Crystal record: ZnTiIrGa (F-43m)

This crystal was modelled from MgTiIrGa (F-43m) by replacing Mg by Zn.

How was it computed?
Structure relaxed by PBEsol in the program Quantum ESPRESSO. Also run on that structure: the hybrid HSE06 (VASP). Relaxed separately: the machine-learned potential SevenNet-l3i5 and r2SCAN (VASP).

Computing times, on virtual CPUs of a shared Intel Xeon server
Method | k-points | One run
PBEsol (Quantum ESPRESSO) | 9×9×9 | 2.6 min on 1 CPU
r2SCAN (VASP) | 9×9×9 | not given
TM (VASP) | 9×9×9 | not given
HSE06 (VASP) | 5×5×5 | not given
HSE03 (VASP) | 5×5×5 | not given
RPA@r2SCAN (VASP) | n/a | not given
SevenNet-l3i5 | n/a | under 1 s on 1 CPU
PBEsol+DMFT (w2dynamics) | 18×18×18 | not given
One run is the wall time to compute the 4-atom cell from scratch, at fixed geometry with those k-points, plus any analysis of its bands, orbitals and charges, which differs between methods. The RPA's time for a cell covers about twenty starts of its program, on the primitive cell and several k-meshes, which count as one run. DMFT's k-points and times are for primitive cells, which can have fewer atoms, and one run covers its bands and all the iterations of its loop.

Spin-orbit coupling is left out of the properties listed below, though the crystal holds Ir.

Where are the atoms?
The crystal is cubic (F-43m). Its primitive cell in JSON:
{"lattice_angstrom": [[0.0, 3.0468, 3.0468], [3.0468, 0.0, 3.0468], [3.0468, 3.0468, 0.0]], "species": ["Zn", "Ti", "Ga", "Ir"], "fractional": [[0.0, 0.0, 0.0], [0.75, 0.75, 0.75], [0.25, 0.25, 0.25], [0.5, 0.5, 0.5]]}

What is known of its stability?
At 0 K, PBEsol finds no imaginary vibration at the zone centre, though PBEsol in the program VASP finds it unstable against strain. The RPA's numerical error is about 5 meV per atom in a crystal with a clear gap and 15 in one without, or at times three times that, so it doesn't resolve smaller differences. In RPA@r2SCAN (VASP), at the PBEsol geometry and so with some strain energy, this crystal's formation energy from the elements is −0.540 eV/atom.

What does the calculation predict?
Property | Method and value
Band gap (eV) | PBEsol gives 0.32, HSE06 gives 0.73, r2SCAN gives 0.41
Formation energy (eV/atom) | PBEsol gives −0.520, SevenNet-l3i5 gives −0.505, r2SCAN gives −0.586
Volume per atom (Å³) | PBEsol gives 14.14, SevenNet-l3i5 gives 14.54, r2SCAN gives 14.39
Harmonic-mean electron mass (m_e) | r2SCAN gives 1.601
Harmonic-mean hole mass (m_e) | r2SCAN gives 0.49
Highest TO phonon at Γ (cm⁻¹) | PBEsol gives 256, SevenNet-l3i5 gives 237

In PBEsol the gap is indirect; the valence edge is mainly Ti d and Ir d. Dynamical mean-field theory (PBEsol+DMFT in w2dynamics; U = 3.7 eV and J = 0.57 eV on Ti d) describes the paramagnet at 600 K. Such results depend on U and J, and a gap is typically 0.6 eV off. The paramagnet is an insulator, whose states are 55% Ti d just below the gap and 44% just above. It has a gap of about 0.3 eV and no large unscreened d moment.